Relaxed structures: NbO

In NbO, one Nb atom in 12 was replaced by Ba or Er. All runs used one cell of 24 atoms, in which the atoms and the lattice relaxed.

Ba substituting for Nb in NbO (Pm-3m), 1 in 12, relaxed in PBEsol (our DFT code):
{"group": "I4/mmm", "cell": {"a": 8.646, "c": 8.323}, "sites": [["Ba", "2a", 0, 0, 0], ["Nb", "2b", 0, 0, 0.5], ["Nb", "4c", 0, 0.5, 0], ["Nb", "16n", 0, 0.2608, 0.2518], ["O", "8f", 0.25, 0.25, 0.25], ["O", "8i", 0, 0.2727, 0], ["O", "8j", 0, 0.2494, 0.5]]}

Ba substituting for Nb in NbO (Pm-3m), 1 in 12, relaxed in r2SCAN (VASP):
{"group": "I4/mmm", "cell": {"a": 8.723, "c": 8.365}, "sites": [["Ba", "2a", 0, 0, 0], ["Nb", "2b", 0, 0, 0.5], ["Nb", "4c", 0, 0.5, 0], ["Nb", "16n", 0, 0.2638, 0.2525], ["O", "8f", 0.25, 0.25, 0.25], ["O", "8i", 0, 0.2731, 0], ["O", "8j", 0, 0.2496, 0.5]]}

Er substituting for Nb in NbO (Pm-3m), 1 in 12, spin-polarized, relaxed in PBEsol (our DFT code):
{"group": "I4/mmm", "cell": {"a": 8.465, "c": 8.38}, "sites": [["Er", "2a", 0, 0, 0], ["Nb", "2b", 0, 0, 0.5], ["Nb", "4c", 0, 0.5, 0], ["Nb", "16n", 0, 0.255, 0.2512], ["O", "8f", 0.25, 0.25, 0.25], ["O", "8i", 0, 0.2598, 0], ["O", "8j", 0, 0.2496, 0.5]]}
